Relaxed structures: Rb6Au4BrCl

In Rb6Au4BrCl, a fraction x of the Rb atoms was replaced by K. Every composition used one cell of 12 atoms with 6 of these sites, and the atoms and the lattice relaxed.

Rb6Au4BrCl (I4/mmm), relaxed in mBEEF (VASP):
{"group": "I4/mmm", "cell": {"a": 5.891, "c": 25.323}, "sites": [["Au", "4e", 0, 0, 0.1664], ["Au", "4e", 0, 0, 0.334], ["Br", "2a", 0, 0, 0], ["Cl", "2b", 0, 0, 0.5], ["Rb", "4d", 0, 0.5, 0.25], ["Rb", "8g", 0, 0.5, 0.0796]]}

Rb6Au4BrCl (I4/mmm), relaxed in PBEsol+D3 (SIESTA):
{"group": "I4/mmm", "cell": {"a": 5.457, "c": 23.526}, "sites": [["Au", "4e", 0, 0, 0.169], ["Au", "4e", 0, 0, 0.3304], ["Br", "2a", 0, 0, 0], ["Cl", "2b", 0, 0, 0.5], ["Rb", "4d", 0, 0.5, 0.25], ["Rb", "8g", 0, 0.5, 0.0818]]}

Rb4K2Au4BrCl (Imm2), relaxed in PBEsol (our DFT code):
{"group": "Imm2", "cell": {"a": 5.581, "b": 5.604, "c": 24.005}, "sites": [["Au", "2b", 0, 0.5, 0.0814], ["Au", "2b", 0, 0.5, 0.4202], ["Au", "2b", 0, 0.5, 0.5817], ["Au", "2b", 0, 0.5, 0.92], ["Br", "2b", 0, 0.5, 0.7478], ["Cl", "2b", 0, 0.5, 0.2485], ["K", "2a", 0, 0, 0.1689], ["K", "2a", 0, 0, 0.5007], ["Rb", "2a", 0, 0, 0.0008], ["Rb", "2a", 0, 0, 0.3309], ["Rb", "2a", 0, 0, 0.6684], ["Rb", "2a", 0, 0, 0.8308]]}

Rb4K2Au4BrCl (Imm2), relaxed in mBEEF (VASP):
{"group": "Imm2", "cell": {"a": 5.796, "b": 5.826, "c": 24.946}, "sites": [["Au", "2b", 0, 0.5, 0.0834], ["Au", "2b", 0, 0.5, 0.4185], ["Au", "2b", 0, 0.5, 0.583], ["Au", "2b", 0, 0.5, 0.9188], ["Br", "2b", 0, 0.5, 0.7477], ["Cl", "2b", 0, 0.5, 0.2486], ["K", "2a", 0, 0, 0.1696], ["K", "2a", 0, 0, 0.5007], ["Rb", "2a", 0, 0, 0.0009], ["Rb", "2a", 0, 0, 0.3298], ["Rb", "2a", 0, 0, 0.6694], ["Rb", "2a", 0, 0, 0.8297]]}

Rb4K2Au4BrCl (Imm2), relaxed in PBEsol+D3 (SIESTA):
{"group": "Imm2", "cell": {"a": 5.402, "b": 5.415, "c": 23.263}, "sites": [["Au", "2b", 0, 0.5, 0.0804], ["Au", "2b", 0, 0.5, 0.4216], ["Au", "2b", 0, 0.5, 0.5809], ["Au", "2b", 0, 0.5, 0.9211], ["Br", "2b", 0, 0.5, 0.7475], ["Cl", "2b", 0, 0.5, 0.2479], ["K", "2a", 0, 0, 0.1681], ["K", "2a", 0, 0, 0.5009], ["Rb", "2a", 0, 0, 0.0008], ["Rb", "2a", 0, 0, 0.3318], ["Rb", "2a", 0, 0, 0.6673], ["Rb", "2a", 0, 0, 0.8318]]}

K4Rb2Au4BrCl (I-4m2), relaxed in PBEsol (our DFT code):
{"group": "I-4m2", "cell": {"a": 5.537, "c": 23.57}, "sites": [["Au", "4f", 0, 0.5, 0.078], ["Au", "4f", 0, 0.5, 0.5778], ["Br", "2c", 0, 0.5, 0.25], ["Cl", "2d", 0, 0.5, 0.75], ["K", "2a", 0, 0, 0], ["K", "2b", 0, 0, 0.5], ["K", "4e", 0, 0, 0.3317], ["Rb", "4e", 0, 0, 0.1679]]}

K4Rb2Au4BrCl (I-4m2), relaxed in mBEEF (VASP):
{"group": "I-4m2", "cell": {"a": 5.728, "c": 24.521}, "sites": [["Au", "4f", 0, 0.5, 0.0802], ["Au", "4f", 0, 0.5, 0.5805], ["Br", "2c", 0, 0.5, 0.25], ["Cl", "2d", 0, 0.5, 0.75], ["K", "2a", 0, 0, 0], ["K", "2b", 0, 0, 0.5], ["K", "4e", 0, 0, 0.3309], ["Rb", "4e", 0, 0, 0.1693]]}

K4Rb2Au4BrCl (I-4m2), relaxed in PBEsol+D3 (SIESTA):
{"group": "I-4m2", "cell": {"a": 5.356, "c": 22.993}, "sites": [["Au", "4f", 0, 0.5, 0.0786], ["Au", "4f", 0, 0.5, 0.5778], ["Br", "2c", 0, 0.5, 0.25], ["Cl", "2d", 0, 0.5, 0.75], ["K", "2a", 0, 0, 0], ["K", "2b", 0, 0, 0.5], ["K", "4e", 0, 0, 0.3316], ["Rb", "4e", 0, 0, 0.1671]]}

K5RbAu4BrCl (Imm2), relaxed in PBEsol (our DFT code):
{"group": "Imm2", "cell": {"a": 5.474, "b": 5.494, "c": 23.545}, "sites": [["Au", "2b", 0, 0.5, 0.081], ["Au", "2b", 0, 0.5, 0.4209], ["Au", "2b", 0, 0.5, 0.5812], ["Au", "2b", 0, 0.5, 0.9206], ["Br", "2b", 0, 0.5, 0.7475], ["Cl", "2b", 0, 0.5, 0.2479], ["K", "2a", 0, 0, 0.001], ["K", "2a", 0, 0, 0.1688], ["K", "2a", 0, 0, 0.3306], ["K", "2a", 0, 0, 0.5008], ["K", "2a", 0, 0, 0.6687], ["Rb", "2a", 0, 0, 0.8309]]}

K5RbAu4BrCl (Imm2), relaxed in mBEEF (VASP):
{"group": "Imm2", "cell": {"a": 5.662, "b": 5.687, "c": 24.397}, "sites": [["Au", "2b", 0, 0.5, 0.0832], ["Au", "2b", 0, 0.5, 0.4191], ["Au", "2b", 0, 0.5, 0.5826], ["Au", "2b", 0, 0.5, 0.9192], ["Br", "2b", 0, 0.5, 0.7474], ["Cl", "2b", 0, 0.5, 0.248], ["K", "2a", 0, 0, 0.0011], ["K", "2a", 0, 0, 0.1696], ["K", "2a", 0, 0, 0.3298], ["K", "2a", 0, 0, 0.5008], ["K", "2a", 0, 0, 0.6694], ["Rb", "2a", 0, 0, 0.8298]]}

K5RbAu4BrCl (Imm2), relaxed in PBEsol+D3 (SIESTA):
{"group": "Imm2", "cell": {"a": 5.31, "b": 5.326, "c": 22.892}, "sites": [["Au", "2b", 0, 0.5, 0.0806], ["Au", "2b", 0, 0.5, 0.4217], ["Au", "2b", 0, 0.5, 0.5811], ["Au", "2b", 0, 0.5, 0.921], ["Br", "2b", 0, 0.5, 0.7472], ["Cl", "2b", 0, 0.5, 0.2474], ["K", "2a", 0, 0, 0.001], ["K", "2a", 0, 0, 0.1682], ["K", "2a", 0, 0, 0.3309], ["K", "2a", 0, 0, 0.501], ["K", "2a", 0, 0, 0.6684], ["Rb", "2a", 0, 0, 0.8315]]}

K6Au4BrCl (I4/mmm), relaxed in mBEEF (VASP):
{"group": "I4/mmm", "cell": {"a": 5.623, "c": 24.259}, "sites": [["Au", "4e", 0, 0, 0.1668], ["Au", "4e", 0, 0, 0.3337], ["Br", "2a", 0, 0, 0], ["Cl", "2b", 0, 0, 0.5], ["K", "4d", 0, 0.5, 0.25], ["K", "8g", 0, 0.5, 0.0795]]}

K6Au4BrCl (I4/mmm), relaxed in PBEsol+D3 (SIESTA):
{"group": "I4/mmm", "cell": {"a": 5.28, "c": 22.775}, "sites": [["Au", "4e", 0, 0, 0.1684], ["Au", "4e", 0, 0, 0.3308], ["Br", "2a", 0, 0, 0], ["Cl", "2b", 0, 0, 0.5], ["K", "4d", 0, 0.5, 0.25], ["K", "8g", 0, 0.5, 0.0807]]}
